Orthorhombic In4Ga4As3Sb5 from first principles

The starting structure is that of InGaSb2 (P-4m2), with 3/8 of the Sb replaced by As in one ordered arrangement.

The geometry is from PBEsol (VASP, 520 eV cutoff) under symmetry constraints. Values from the machine-learned potential PET-OMat-S follow a separate relaxation.

Computing times, on virtual CPUs of a shared server
Method | k-points | One run
PBEsol (VASP) | 6×6×1 | 2.7 min on 6 CPUs
TPSS (VASP) | 6×6×1 | 15 min on 6 CPUs
PET-OMat-S | n/a | under 1 s on 1 CPU
One run is the wall time to compute the 16-atom cell from scratch, at fixed geometry with those k-points, plus any analysis of its bands, orbitals and charges, which differs between methods.

data_In4Ga4As3Sb5
_symmetry_space_group_name_H-M 'Pmm2'
_symmetry_Int_Tables_number 25
_cell_length_a 4.35
_cell_length_b 4.356
_cell_length_c 24.639
_cell_angle_alpha 90
_cell_angle_beta 90
_cell_angle_gamma 90
loop_
_atom_site_label
_atom_site_fract_x
_atom_site_fract_y
_atom_site_fract_z
Ga1 0 0 0.0019
Ga2 0 0 0.7556
Ga3 0 0 0.492
Ga4 0 0 0.2466
As1 0.5 0 0.9488
As2 0 0.5 0.2989
As3 0.5 0 0.1944
In1 0.5 0.5 0.8874
In2 0.5 0.5 0.6238
In3 0.5 0.5 0.3602
In4 0.5 0.5 0.1331
Sb1 0 0.5 0.8166
Sb2 0.5 0 0.6941
Sb3 0 0.5 0.5533
Sb4 0.5 0 0.4308
Sb5 0 0.5 0.0627

Property | Method and value
Formation energy (eV/atom) | PBEsol gives −0.118, PET-OMat-S gives −0.152
Volume per atom (Å³) | PBEsol gives 29.18, PET-OMat-S gives 30.66
Bulk modulus (GPa) | PET-OMat-S gives 44

It has no band gap in PBEsol.

At 0 K, PET-OMat-S finds no imaginary vibration in a supercell of 64 atoms.